Relaxed structures: Ba2ZrMoO6

A uniaxial stress strained Ba2ZrMoO6 along [111]. Positive strain is tensile. The atoms and the rest of the lattice relaxed, so that the only stress is the imposed one.

Ba2ZrMoO6 (Fm-3m), spin-polarized, relaxed in PBEsol (VASP):
{"group": "Fm-3m", "cell": {"a": 8.209}, "sites": [["Ba", "8c", 0.25, 0.25, 0.25], ["Mo", "4b", 0, 0, 0.5], ["O", "24e", 0, 0, 0.2562], ["Zr", "4a", 0, 0, 0]]}

Ba2ZrMoO6 (Fm-3m), -1.2% uniaxial strain along [111], spin-polarized, relaxed in PBEsol (VASP):
{"group": "R-3m", "cell": {"a": 5.826, "c": 14.049}, "sites": [["Ba", "6c", 0, 0, 0.2504], ["Mo", "3b", 0, 0, 0.5], ["O", "18h", 0.0083, 0.5042, 0.248], ["Zr", "3a", 0, 0, 0]]}

Ba2ZrMoO6 (Fm-3m), -2.4% uniaxial strain along [111], spin-polarized, relaxed in PBEsol (VASP):
{"group": "R-3m", "cell": {"a": 5.848, "c": 13.878}, "sites": [["Ba", "6c", 0, 0, 0.2508], ["Mo", "3b", 0, 0, 0.5], ["O", "18h", 0.0083, 0.5042, 0.248], ["Zr", "3a", 0, 0, 0]]}

Ba2ZrMoO6 (Fm-3m), -3.6% uniaxial strain along [111], spin-polarized, relaxed in PBEsol (VASP):
{"group": "R-3m", "cell": {"a": 5.87, "c": 13.707}, "sites": [["Ba", "6c", 0, 0, 0.2512], ["Mo", "3b", 0, 0, 0.5], ["O", "18h", 0.0084, 0.5042, 0.248], ["Zr", "3a", 0, 0, 0]]}

Ba2ZrMoO6 (Fm-3m), -3.6% uniaxial strain along [111], other dimensions held, spin-polarized, relaxed in PBEsol (VASP):
{"group": "R-3m", "cell": {"a": 5.805, "c": 13.707}, "sites": [["Ba", "6c", 0, 0, 0.2508], ["Mo", "3b", 0, 0, 0.5], ["O", "18h", 0.0082, 0.5041, 0.248], ["Zr", "3a", 0, 0, 0]]}
